Relaxed structures: ZnGeO3

In ZnGeO3, one Zn atom in 8 was replaced by Ga, Ag or In. All runs used one cell of 40 atoms, in which the atoms and the lattice relaxed.

Ga substituting for Zn in ZnGeO3 (R-3), 1 in 8, relaxed in PBE (VASP):
{"group": "R3", "cell": {"a": 10.143, "c": 14.084}, "sites": [["Ga", "3a", 0, 0, 0.3622], ["Ge", "3a", 0, 0, 0.1536], ["Ge", "3a", 0, 0, 0.8431], ["Ge", "9b", 0.0002, 0.4992, 0.1564], ["Ge", "9b", 0.165, 0.3334, 0.1783], ["O", "9b", 0.0069, 0.6893, 0.5743], ["O", "9b", 0.0081, 0.1892, 0.5774], ["O", "9b", 0.0118, 0.1549, 0.2464], ["O", "9b", 0.0208, 0.3453, 0.0921], ["O", "9b", 0.0236, 0.8471, 0.0906], ["O", "9b", 0.16, 0.673, 0.0886], ["O", "9b", 0.1603, 0.1449, 0.7566], ["O", "9b", 0.1741, 0.0233, 0.91], ["Zn", "3a", 0, 0, 0.6315], ["Zn", "9b", 0.0014, 0.5006, 0.369], ["Zn", "9b", 0.0054, 0.504, 0.6302]]}

Ag substituting for Zn in ZnGeO3 (R-3), 1 in 8, spin-polarized, relaxed in PBE (VASP):
{"group": "R3", "cell": {"a": 10.128, "c": 14.241}, "sites": [["Ag", "3a", 0, 0, 0.3621], ["Ge", "3a", 0, 0, 0.152], ["Ge", "3a", 0, 0, 0.8431], ["Ge", "9b", 0.1662, 0.8325, 0.1768], ["Ge", "9b", 0.1674, 0.8322, 0.4922], ["O", "9b", 0.0064, 0.6872, 0.5784], ["O", "9b", 0.0075, 0.1882, 0.5758], ["O", "9b", 0.01, 0.1601, 0.237], ["O", "9b", 0.0214, 0.8477, 0.0888], ["O", "9b", 0.0233, 0.3503, 0.0905], ["O", "9b", 0.1416, 0.6741, 0.0932], ["O", "9b", 0.158, 0.1442, 0.7587], ["O", "9b", 0.1739, 0.0224, 0.9096], ["Zn", "3a", 0, 0, 0.6303], ["Zn", "9b", 0.0018, 0.5003, 0.3711], ["Zn", "9b", 0.0026, 0.5013, 0.632]]}

In substituting for Zn in ZnGeO3 (R-3), 1 in 8, relaxed in PBE (VASP):
{"group": "R3", "cell": {"a": 10.182, "c": 14.266}, "sites": [["Ge", "3a", 0, 0, 0.149], ["Ge", "3a", 0, 0, 0.8422], ["Ge", "9b", 0.1658, 0.3335, 0.1774], ["Ge", "9b", 0.1674, 0.8323, 0.4925], ["In", "3a", 0, 0, 0.3604], ["O", "9b", 0.0057, 0.6878, 0.5762], ["O", "9b", 0.0078, 0.1884, 0.5765], ["O", "9b", 0.0094, 0.157, 0.241], ["O", "9b", 0.0224, 0.3491, 0.0921], ["O", "9b", 0.0229, 0.8473, 0.0892], ["O", "9b", 0.1481, 0.6732, 0.0918], ["O", "9b", 0.1589, 0.1448, 0.7585], ["O", "9b", 0.1735, 0.0245, 0.9101], ["Zn", "3a", 0, 0, 0.6315], ["Zn", "9b", 0.0028, 0.5, 0.3713], ["Zn", "9b", 0.0096, 0.5062, 0.6291]]}
